Relaxed structures: In8P3Sb5

In In8P3Sb5, one P atom in 6 (site 1 of 3) was replaced by Si or S. All runs used one cell of 32 atoms, in which the atoms and the lattice relaxed.

In8P3Sb5 (P4mm), relaxed in r2SCAN:
{"group": "P4mm", "cell": {"a": 5.748, "c": 12.874}, "sites": [["In", "2c", 0, 0.5, 0.0134], ["In", "2c", 0, 0.5, 0.2457], ["In", "2c", 0, 0.5, 0.4835], ["In", "2c", 0, 0.5, 0.7667], ["P", "1a", 0, 0, 0.4859], ["P", "1b", 0.5, 0.5, 0.8233], ["P", "1b", 0.5, 0.5, 0.9907], ["Sb", "1a", 0, 0, 0.179], ["Sb", "1a", 0, 0, 0.6818], ["Sb", "1a", 0, 0, 0.9518], ["Sb", "1b", 0.5, 0.5, 0.3216], ["Sb", "1b", 0.5, 0.5, 0.5473]]}

In8P3Sb5 (P4mm), relaxed in PBEsol:
{"group": "P4mm", "cell": {"a": 5.591, "c": 12.901}, "sites": [["In", "2c", 0, 0.5, 0.0154], ["In", "2c", 0, 0.5, 0.2505], ["In", "2c", 0, 0.5, 0.4899], ["In", "2c", 0, 0.5, 0.7646], ["P", "1a", 0, 0, 0.4717], ["P", "1b", 0.5, 0.5, 0.8202], ["P", "1b", 0.5, 0.5, 0.9899], ["Sb", "1a", 0, 0, 0.1744], ["Sb", "1a", 0, 0, 0.673], ["Sb", "1a", 0, 0, 0.9296], ["Sb", "1b", 0.5, 0.5, 0.3335], ["Sb", "1b", 0.5, 0.5, 0.567]]}

In8P3Sb5 (P4mm), relaxed in HSE06:
{"group": "P4mm", "cell": {"a": 5.713, "c": 12.887}, "sites": [["In", "2c", 0, 0.5, 0.0142], ["In", "2c", 0, 0.5, 0.2467], ["In", "2c", 0, 0.5, 0.4855], ["In", "2c", 0, 0.5, 0.7654], ["P", "1a", 0, 0, 0.4846], ["P", "1b", 0.5, 0.5, 0.8226], ["P", "1b", 0.5, 0.5, 0.9899], ["Sb", "1a", 0, 0, 0.1745], ["Sb", "1a", 0, 0, 0.6797], ["Sb", "1a", 0, 0, 0.9466], ["Sb", "1b", 0.5, 0.5, 0.3264], ["Sb", "1b", 0.5, 0.5, 0.5522]]}

In8P3Sb5 (P4mm), relaxed in HSE12s:
{"group": "P4mm", "cell": {"a": 5.708, "c": 12.899}, "sites": [["In", "2c", 0, 0.5, 0.0142], ["In", "2c", 0, 0.5, 0.2467], ["In", "2c", 0, 0.5, 0.4851], ["In", "2c", 0, 0.5, 0.7655], ["P", "1a", 0, 0, 0.4858], ["P", "1b", 0.5, 0.5, 0.8228], ["P", "1b", 0.5, 0.5, 0.9896], ["Sb", "1a", 0, 0, 0.1747], ["Sb", "1a", 0, 0, 0.6801], ["Sb", "1a", 0, 0, 0.9473], ["Sb", "1b", 0.5, 0.5, 0.3257], ["Sb", "1b", 0.5, 0.5, 0.5509]]}

Si substituting for P (site 1 of 3) in In8P3Sb5 (P4mm), 1 in 6, relaxed in r2SCAN:
{"group": "I4mm", "cell": {"a": 8.069, "c": 26.028}, "sites": [["In", "8c", 0.247, 0.247, 0.8671], ["In", "8c", 0.2488, 0.2488, 0.127], ["In", "8c", 0.2489, 0.2489, 0.0086], ["In", "8c", 0.2498, 0.2498, 0.7431], ["P", "2a", 0, 0, 0.2559], ["P", "2a", 0, 0, 0.3399], ["P", "2a", 0, 0, 0.7498], ["P", "4b", 0, 0.5, 0.0079], ["Sb", "2a", 0, 0, 0.0871], ["Sb", "2a", 0, 0, 0.4772], ["Sb", "2a", 0, 0, 0.5892], ["Sb", "2a", 0, 0, 0.9724], ["Sb", "4b", 0, 0.5, 0.1611], ["Sb", "4b", 0, 0.5, 0.2748], ["Sb", "4b", 0, 0.5, 0.4107], ["Si", "2a", 0, 0, 0.8365]]}

Si substituting for P (site 1 of 3) in In8P3Sb5 (P4mm), 1 in 6, relaxed in PBEsol:
{"group": "I4mm", "cell": {"a": 7.843, "c": 26.132}, "sites": [["In", "8c", 0.2452, 0.2452, 0.0039], ["In", "8c", 0.248, 0.248, 0.1241], ["In", "8c", 0.2485, 0.2485, 0.868], ["In", "8c", 0.2496, 0.2496, 0.7433], ["P", "2a", 0, 0, 0.2558], ["P", "2a", 0, 0, 0.3405], ["P", "2a", 0, 0, 0.7511], ["P", "4b", 0, 0.5, 0.0145], ["Sb", "2a", 0, 0, 0.08], ["Sb", "2a", 0, 0, 0.4691], ["Sb", "2a", 0, 0, 0.5829], ["Sb", "2a", 0, 0, 0.9563], ["Sb", "4b", 0, 0.5, 0.1661], ["Sb", "4b", 0, 0.5, 0.2883], ["Sb", "4b", 0, 0.5, 0.4149], ["Si", "2a", 0, 0, 0.8391]]}

Si substituting for P (site 1 of 3) in In8P3Sb5 (P4mm), 1 in 6, relaxed in HSE06:
{"group": "I4mm", "cell": {"a": 8.011, "c": 26.088}, "sites": [["In", "8c", 0.2468, 0.2468, 0.8678], ["In", "8c", 0.2482, 0.2482, 0.0068], ["In", "8c", 0.2482, 0.2482, 0.1263], ["In", "8c", 0.25, 0.25, 0.243], ["P", "2a", 0, 0, 0.2566], ["P", "2a", 0, 0, 0.3404], ["P", "2a", 0, 0, 0.7502], ["P", "4b", 0, 0.5, 0.0089], ["Sb", "2a", 0, 0, 0.084], ["Sb", "2a", 0, 0, 0.4751], ["Sb", "2a", 0, 0, 0.587], ["Sb", "2a", 0, 0, 0.9681], ["Sb", "4b", 0, 0.5, 0.1638], ["Sb", "4b", 0, 0.5, 0.2782], ["Sb", "4b", 0, 0.5, 0.4121], ["Si", "2a", 0, 0, 0.8368]]}

S substituting for P (site 1 of 3) in In8P3Sb5 (P4mm), 1 in 6, relaxed in r2SCAN:
{"group": "I4mm", "cell": {"a": 8.213, "c": 25.404}, "sites": [["In", "8c", 0.2378, 0.2378, 0.3687], ["In", "8c", 0.2494, 0.2494, 0.7445], ["In", "8c", 0.2496, 0.2496, 0.0073], ["In", "8c", 0.2496, 0.2496, 0.6265], ["P", "2a", 0, 0, 0.253], ["P", "2a", 0, 0, 0.3377], ["P", "2a", 0, 0, 0.7537], ["P", "4b", 0, 0.5, 0.0062], ["S", "2a", 0, 0, 0.8362], ["Sb", "2a", 0, 0, 0.0915], ["Sb", "2a", 0, 0, 0.477], ["Sb", "2a", 0, 0, 0.5907], ["Sb", "2a", 0, 0, 0.9783], ["Sb", "4b", 0, 0.5, 0.1598], ["Sb", "4b", 0, 0.5, 0.2733], ["Sb", "4b", 0, 0.5, 0.4076]]}

S substituting for P (site 1 of 3) in In8P3Sb5 (P4mm), 1 in 6, relaxed in PBEsol:
{"group": "I4mm", "cell": {"a": 8.081, "c": 25.033}, "sites": [["In", "8c", 0.2398, 0.2398, 0.3693], ["In", "8c", 0.2494, 0.2494, 0.6256], ["In", "8c", 0.2498, 0.2498, 0.7444], ["In", "8c", 0.2499, 0.2499, 0.0049], ["P", "2a", 0, 0, 0.252], ["P", "2a", 0, 0, 0.3386], ["P", "2a", 0, 0, 0.753], ["P", "4b", 0, 0.5, 0.0123], ["S", "2a", 0, 0, 0.8374], ["Sb", "2a", 0, 0, 0.0882], ["Sb", "2a", 0, 0, 0.4693], ["Sb", "2a", 0, 0, 0.5868], ["Sb", "2a", 0, 0, 0.9717], ["Sb", "4b", 0, 0.5, 0.1609], ["Sb", "4b", 0, 0.5, 0.279], ["Sb", "4b", 0, 0.5, 0.4107]]}

S substituting for P (site 1 of 3) in In8P3Sb5 (P4mm), 1 in 6, relaxed in HSE06:
{"group": "I4mm", "cell": {"a": 8.169, "c": 25.468}, "sites": [["In", "8c", 0.2378, 0.2378, 0.3689], ["In", "8c", 0.2494, 0.2494, 0.7439], ["In", "8c", 0.2495, 0.2495, 0.6261], ["In", "8c", 0.2497, 0.2497, 0.0069], ["P", "2a", 0, 0, 0.253], ["P", "2a", 0, 0, 0.3374], ["P", "2a", 0, 0, 0.754], ["P", "4b", 0, 0.5, 0.0066], ["S", "2a", 0, 0, 0.8361], ["Sb", "2a", 0, 0, 0.0896], ["Sb", "2a", 0, 0, 0.4746], ["Sb", "2a", 0, 0, 0.5882], ["Sb", "2a", 0, 0, 0.9768], ["Sb", "4b", 0, 0.5, 0.1624], ["Sb", "4b", 0, 0.5, 0.2757], ["Sb", "4b", 0, 0.5, 0.4087]]}

S substituting for P (site 1 of 3) in In8P3Sb5 (P4mm), 1 in 6, relaxed in HSE12s:
{"group": "I4mm", "cell": {"a": 8.163, "c": 25.475}, "sites": [["In", "8c", 0.2376, 0.2376, 0.3688], ["In", "8c", 0.2493, 0.2493, 0.7439], ["In", "8c", 0.2495, 0.2495, 0.6262], ["In", "8c", 0.2497, 0.2497, 0.0071], ["P", "2a", 0, 0, 0.2532], ["P", "2a", 0, 0, 0.3374], ["P", "2a", 0, 0, 0.7544], ["P", "4b", 0, 0.5, 0.006], ["S", "2a", 0, 0, 0.8362], ["Sb", "2a", 0, 0, 0.09], ["Sb", "2a", 0, 0, 0.4752], ["Sb", "2a", 0, 0, 0.5885], ["Sb", "2a", 0, 0, 0.9774], ["Sb", "4b", 0, 0.5, 0.1623], ["Sb", "4b", 0, 0.5, 0.2753], ["Sb", "4b", 0, 0.5, 0.4084]]}
